Computed properties of In5BN3P3 (Cm)

This crystal was modelled from Ga5BN3P3 (Cm; itself made from GaP by substitution) by replacing Ga by In.

How was it computed?
The geometry is from PBEsol (VASP, 520 eV cutoff) under symmetry constraints. Single-point runs followed with r2SCAN+SOC (VASP). Values from the machine-learned potential MACE-MPA-0 follow a separate relaxation.

Computing times, on virtual CPUs of a shared server
Method | k-points | One run
PBEsol (VASP) | 9×9×4 | 2.6 min on 6 CPUs
r2SCAN+SOC (VASP) | 9×9×4 | 56 min on 16 CPUs
MACE-MPA-0 | n/a | under 1 s on 1 CPU
One run is the wall time to compute the 12-atom cell from scratch, at fixed geometry with those k-points, plus any analysis of its bands, orbitals and charges, which differs between methods.

A machine-learned potential finds that this structure, once disturbed, distorts and gains at least 189 meV per atom. The density of states is a broadened average over interpolated bands, and can be 20% or more from the value at the Fermi level itself. The formation energy's elemental references include orthorhombic P.

Where are the atoms?
The crystal is monoclinic (Cm). Its primitive cell in POSCAR format:
In5BN3P3
1.0
0 -3.6875 0
-6.8226 1.8438 0.0527
2.461 0 -8.5838
B N P In
1 3 3 5
Direct
0.4674 0.9349 0.8966
0.9466 0.8931 0.7847
0.5701 0.1402 0.0108
0.65 0.2999 0.6883
0.2476 0.4952 0.4058
0.342 0.6839 0.9805
0.996 0.9921 0.3575
0.3794 0.7588 0.2719
0.0604 0.1207 0.649
0.0896 0.1792 0.1606
0.7133 0.4266 0.9316
0.7896 0.5793 0.6108

What does the calculation predict?
Method | Formation energy (eV/atom) | Volume per atom (Å³) | Density of states within 0.4 eV of E_F (states/eV per atom)
PBEsol | 0.173 | 17.96 | 0.14
r2SCAN+SOC | n/a | n/a | 0.09
MACE-MPA-0 | 0.139 | 18.36 | n/a

It has no band gap in PBEsol.

What is known of its stability?
At 0 K, MACE-MPA-0 finds it unstable, with imaginary vibration at the zone centre (down to 554i cm⁻¹). In PBEsol it is unstable against its elements.